Relaxed structures: YScN2

Films of YScN2 with (100) faces were cut to different thicknesses. Each has the bulk's composition, and bare surfaces. Indices refer to the conventional cell of the ordered crystal (P4/nmm). On the cubic axes of the simpler crystal in which Sc and Y aren't told apart, (100) is of the type {110}. The in-plane lattice was held at the bulk's, and all atoms relaxed.

YScN2 (P4/nmm), relaxed in PBE (VASP):
{"group": "P4/nmm", "origin": 2, "cell": {"a": 3.356, "c": 9.409}, "sites": [["N", "2c", 0.25, 0.25, 0.3854], ["N", "2c", 0.25, 0.25, 0.8636], ["Sc", "2c", 0.25, 0.25, 0.6162], ["Y", "2c", 0.25, 0.25, 0.1341]]}

The (100) surface of YScN2 (P4/nmm), 5.0 Å film, relaxed in r2SCAN (VASP):
12
Lattice="3.3495 0 0 0 9.3933 0 0 0 16.3561" pbc="T T F"
Y 1.675 8.017 6.531
N 1.675 1.455 6.576
Sc 1.675 3.542 6.686
N 1.675 5.814 6.67
Y 0 1.217 8.178
N 0 3.6 8.178
Sc 0 5.782 8.178
N 0 8.114 8.178
Sc 1.675 3.542 9.67
N 1.675 5.814 9.686
N 1.675 1.455 9.781
Y 1.675 8.017 9.825

The (100) surface of YScN2 (P4/nmm), 5.0 Å film, relaxed in PBE (VASP):
12
Lattice="3.3561 0 0 0 9.4085 0 0 0 16.3561" pbc="T T F"
Y 1.678 8.023 6.528
N 1.678 1.468 6.571
Sc 1.678 3.547 6.685
N 1.678 5.823 6.663
Y 0 1.222 8.178
N 0 3.606 8.178
Sc 0 5.788 8.178
N 0 8.123 8.178
Sc 1.678 3.547 9.671
N 1.678 5.823 9.693
N 1.678 1.468 9.785
Y 1.678 8.023 9.828

The (100) surface of YScN2 (P4/nmm), 6.7 Å film, relaxed in r2SCAN (VASP):
16
Lattice="3.3495 0 0 0 9.3933 0 0 0 18.0342" pbc="T T F"
Y 1.675 8.124 6.523
N 1.675 1.353 6.652
Sc 1.675 3.552 6.77
N 1.675 5.801 6.752
Sc 0 5.808 8.04
N 0 8.153 7.959
Y 0 1.222 8.075
N 0 3.595 8.075
Sc 1.675 3.585 9.994
N 1.675 5.799 9.96
Y 1.675 8.172 9.959
N 1.675 1.241 10.075
N 0 3.592 11.282
Sc 0 5.841 11.264
N 0 8.041 11.382
Y 0 1.269 11.512

The (100) surface of YScN2 (P4/nmm), 6.7 Å film, relaxed in PBE (VASP):
16
Lattice="3.3561 0 0 0 9.4085 0 0 0 18.0342" pbc="T T F"
Y 1.678 8.116 6.517
N 1.678 1.379 6.645
N 1.678 5.815 6.749
Sc 1.678 3.554 6.765
Sc 0 5.813 8.041
N 0 8.164 7.951
Y 0 1.223 8.066
N 0 3.601 8.069
Sc 1.678 3.596 9.993
N 1.678 5.808 9.966
Y 1.678 8.186 9.968
N 1.678 1.245 10.083
N 0 3.594 11.285
Sc 0 5.854 11.269
N 0 8.03 11.389
Y 0 1.292 11.518

The (100) surface of YScN2 (P4/nmm), 8.4 Å film, relaxed in r2SCAN (VASP):
20
Lattice="3.3495 0 0 0 9.3933 0 0 0 19.7122" pbc="T T F"
Y 1.675 7.988 6.537
N 1.675 1.508 6.58
Sc 1.675 3.561 6.758
N 1.675 5.816 6.763
N 0 8.133 8.045
Y 0 1.22 8.059
N 0 3.6 8.2
Sc 0 5.774 8.19
N 1.675 1.236 9.856
Sc 1.675 3.52 9.856
N 1.675 5.821 9.856
Y 1.675 8.162 9.856
N 0 3.6 11.513
Sc 0 5.774 11.522
Y 0 1.22 11.653
N 0 8.133 11.667
N 1.675 5.816 12.949
Sc 1.675 3.561 12.954
N 1.675 1.508 13.132
Y 1.675 7.988 13.175

The (100) surface of YScN2 (P4/nmm), 8.4 Å film, relaxed in PBE (VASP):
20
Lattice="3.3561 0 0 0 9.4085 0 0 0 19.7122" pbc="T T F"
Y 1.678 7.987 6.532
N 1.678 1.525 6.573
Sc 1.678 3.576 6.758
N 1.678 5.82 6.759
N 0 8.144 8.039
Y 0 1.222 8.053
N 0 3.606 8.199
Sc 0 5.783 8.195
N 1.678 1.244 9.856
Sc 1.678 3.52 9.856
N 1.678 5.831 9.856
Y 1.678 8.173 9.856
N 0 3.606 11.514
Sc 0 5.783 11.517
Y 0 1.222 11.659
N 0 8.144 11.674
Sc 1.678 3.576 12.954
N 1.678 5.82 12.954
N 1.678 1.525 13.14
Y 1.678 7.987 13.181

The (100) surface of YScN2 (P4/nmm), 10.1 Å film, relaxed in r2SCAN (VASP):
24
Lattice="3.3495 0 0 0 9.3933 0 0 0 21.3903" pbc="T T F"
Y 1.675 8.04 6.524
N 1.675 1.456 6.613
Sc 1.675 3.558 6.786
N 1.675 5.812 6.789
N 0 8.141 7.979
Y 0 1.224 8.055
Sc 0 5.788 8.132
N 0 3.609 8.155
N 1.675 1.249 9.943
Y 1.675 8.157 9.891
Sc 1.675 3.579 9.952
N 1.675 5.799 9.966
N 0 3.595 11.424
Sc 0 5.815 11.438
N 0 8.145 11.448
Y 0 1.236 11.5
N 1.675 5.785 13.235
Sc 1.675 3.605 13.258
Y 1.675 8.169 13.335
N 1.675 1.253 13.411
N 0 3.581 14.601
Sc 0 5.836 14.604
N 0 7.937 14.777
Y 0 1.353 14.866

The (100) surface of YScN2 (P4/nmm), 10.1 Å film, relaxed in PBE (VASP):
24
Lattice="3.3561 0 0 0 9.4085 0 0 0 21.3903" pbc="T T F"
Y 1.678 8.034 6.515
N 1.678 1.484 6.602
Sc 1.678 3.57 6.782
N 1.678 5.822 6.785
Y 0 1.228 8.042
N 0 8.152 7.967
Sc 0 5.794 8.134
N 0 3.617 8.151
N 1.678 1.251 9.942
Y 1.678 8.171 9.892
Sc 1.678 3.583 9.953
N 1.678 5.81 9.969
N 0 3.599 11.421
Sc 0 5.826 11.437
N 0 8.158 11.448
Y 0 1.238 11.498
N 1.678 5.792 13.24
Sc 1.678 3.615 13.256
Y 1.678 8.181 13.349
N 1.678 1.256 13.423
N 0 3.586 14.605
Sc 0 5.838 14.608
N 0 7.924 14.788
Y 0 1.375 14.875
